Relaxed structures: Ti4NbMo3C4

In Ti4NbMo3C4, every Nb atom was replaced by V, Zr or W. Each began in the structure of Ti4NbMo3C4, and the atoms and the lattice relaxed within its symmetry.

Ti4NbMo3C4 (R3m), relaxed in BEEF-vdW (VASP):
{"group": "R3m", "cell": {"a": 6.019, "c": 14.91}, "sites": [["C", "3a", 0, 0, 0.8752], ["C", "9b", 0.1682, 0.3364, 0.7095], ["Mo", "9b", 0.0038, 0.5019, 0.626], ["Nb", "3a", 0, 0, 0.6232], ["Ti", "3a", 0, 0, 0.1231], ["Ti", "9b", 0.1701, 0.3401, 0.4573]]}

Ti4NbMo3C4 (R3m), relaxed in r2SCAN+SOC (our DFT code):
{"group": "R3m", "cell": {"a": 5.992, "c": 14.933}, "sites": [["C", "3a", 0, 0, 0.1246], ["C", "9b", 0.0036, 0.5018, 0.6236], ["Mo", "9b", 0.168, 0.3361, 0.7074], ["Nb", "3a", 0, 0, 0.3766], ["Ti", "3a", 0, 0, 0.878], ["Ti", "9b", 0.0079, 0.5039, 0.8759]]}

Ti4NbMo3C4 (R3m), relaxed in HSE06 (our DFT code):
{"group": "R3m", "cell": {"a": 5.936, "c": 14.961}, "sites": [["C", "3a", 0, 0, 0.125], ["C", "9b", 0.0034, 0.5017, 0.6232], ["Mo", "9b", 0.1684, 0.3367, 0.7076], ["Nb", "3a", 0, 0, 0.3758], ["Ti", "3a", 0, 0, 0.8792], ["Ti", "9b", 0.0082, 0.5041, 0.8758]]}

Ti4VMo3C4 (R3m), relaxed in PBEsol (our DFT code):
{"group": "R3m", "cell": {"a": 5.88, "c": 14.704}, "sites": [["C", "3a", 0, 0, 0.1246], ["C", "9b", 0.1691, 0.3382, 0.9596], ["Mo", "9b", 0.0021, 0.501, 0.3747], ["Ti", "3a", 0, 0, 0.88], ["Ti", "9b", 0.0028, 0.5014, 0.8747], ["V", "3a", 0, 0, 0.3684]]}

Ti4VMo3C4 (R3m), relaxed in BEEF-vdW (VASP):
{"group": "R3m", "cell": {"a": 5.939, "c": 14.844}, "sites": [["C", "3a", 0, 0, 0.1247], ["C", "9b", 0.1689, 0.3379, 0.9595], ["Mo", "9b", 0.0017, 0.5008, 0.3747], ["Ti", "3a", 0, 0, 0.8799], ["Ti", "9b", 0.0023, 0.5012, 0.8747], ["V", "3a", 0, 0, 0.3688]]}

Ti4VMo3C4 (R3m), relaxed in r2SCAN+SOC (our DFT code):
{"group": "R3m", "cell": {"a": 5.91, "c": 14.859}, "sites": [["C", "3a", 0, 0, 0.1244], ["C", "9b", 0.1689, 0.3377, 0.9596], ["Mo", "9b", 0.0032, 0.5016, 0.3748], ["Ti", "3a", 0, 0, 0.8809], ["Ti", "9b", 0.0031, 0.5015, 0.8745], ["V", "3a", 0, 0, 0.3678]]}

Ti4VMo3C4 (R3m), relaxed in HSE06 (our DFT code):
{"group": "R3m", "cell": {"a": 5.857, "c": 14.857}, "sites": [["C", "3a", 0, 0, 0.125], ["C", "9b", 0.1694, 0.3388, 0.9594], ["Mo", "9b", 0.0024, 0.5012, 0.3749], ["Ti", "3a", 0, 0, 0.882], ["Ti", "9b", 0.0026, 0.5013, 0.8744], ["V", "3a", 0, 0, 0.3669]]}

Ti4ZrMo3C4 (R3m), relaxed in PBEsol (our DFT code):
{"group": "R3m", "cell": {"a": 6.042, "c": 14.775}, "sites": [["C", "3a", 0, 0, 0.1237], ["C", "9b", 0.0087, 0.5043, 0.6229], ["Mo", "9b", 0.1716, 0.3433, 0.7053], ["Ti", "3a", 0, 0, 0.8719], ["Ti", "9b", 0.0131, 0.5065, 0.8788], ["Zr", "3a", 0, 0, 0.3835]]}

Ti4ZrMo3C4 (R3m), relaxed in BEEF-vdW (VASP):
{"group": "R3m", "cell": {"a": 6.102, "c": 14.92}, "sites": [["C", "3a", 0, 0, 0.1238], ["C", "9b", 0.0089, 0.5045, 0.6228], ["Mo", "9b", 0.1718, 0.3436, 0.7053], ["Ti", "3a", 0, 0, 0.8719], ["Ti", "9b", 0.0123, 0.5062, 0.8789], ["Zr", "3a", 0, 0, 0.3835]]}

Ti4ZrMo3C4 (R3m), relaxed in r2SCAN+SOC (our DFT code):
{"group": "R3m", "cell": {"a": 6.084, "c": 14.906}, "sites": [["C", "3a", 0, 0, 0.1233], ["C", "9b", 0.0096, 0.5048, 0.6227], ["Mo", "9b", 0.1718, 0.3437, 0.7052], ["Ti", "3a", 0, 0, 0.8722], ["Ti", "9b", 0.0134, 0.5067, 0.879], ["Zr", "3a", 0, 0, 0.3837]]}

Ti4ZrMo3C4 (R3m), relaxed in HSE06 (our DFT code):
{"group": "R3m", "cell": {"a": 6.058, "c": 14.797}, "sites": [["C", "3a", 0, 0, 0.1231], ["C", "9b", 0.01, 0.505, 0.6226], ["Mo", "9b", 0.1732, 0.3463, 0.705], ["Ti", "3a", 0, 0, 0.8717], ["Ti", "9b", 0.0131, 0.5066, 0.8794], ["Zr", "3a", 0, 0, 0.3839]]}

Ti4WMo3C4 (R3m), relaxed in PBEsol (our DFT code):
{"group": "R3m", "cell": {"a": 5.918, "c": 14.697}, "sites": [["C", "3a", 0, 0, 0.875], ["C", "9b", 0.0011, 0.5006, 0.3753], ["Mo", "9b", 0.1672, 0.3344, 0.9582], ["Ti", "3a", 0, 0, 0.12], ["Ti", "9b", 0.1686, 0.3372, 0.4593], ["W", "3a", 0, 0, 0.6266]]}

Ti4WMo3C4 (R3m), relaxed in BEEF-vdW (VASP):
{"group": "R3m", "cell": {"a": 5.976, "c": 14.838}, "sites": [["C", "3a", 0, 0, 0.1251], ["C", "9b", 0.1673, 0.3345, 0.958], ["Mo", "9b", 0.0014, 0.5007, 0.3752], ["Ti", "3a", 0, 0, 0.8803], ["Ti", "9b", 0.0033, 0.5016, 0.8739], ["W", "3a", 0, 0, 0.3732]]}

Ti4WMo3C4 (R3m), relaxed in r2SCAN+SOC (our DFT code):
{"group": "R3m", "cell": {"a": 5.951, "c": 14.82}, "sites": [["C", "3a", 0, 0, 0.1249], ["C", "9b", 0.1672, 0.3344, 0.958], ["Mo", "9b", 0.0027, 0.5013, 0.3753], ["Ti", "3a", 0, 0, 0.8813], ["Ti", "9b", 0.0042, 0.5021, 0.8737], ["W", "3a", 0, 0, 0.3728]]}

Ti4WMo3C4 (R3m), relaxed in HSE06 (our DFT code):
{"group": "R3m", "cell": {"a": 5.915, "c": 14.765}, "sites": [["C", "3a", 0, 0, 0.1253], ["C", "9b", 0.167, 0.3341, 0.9577], ["Mo", "9b", 0.0011, 0.5006, 0.3753], ["Ti", "3a", 0, 0, 0.8817], ["Ti", "9b", 0.0049, 0.5025, 0.8739], ["W", "3a", 0, 0, 0.3727]]}
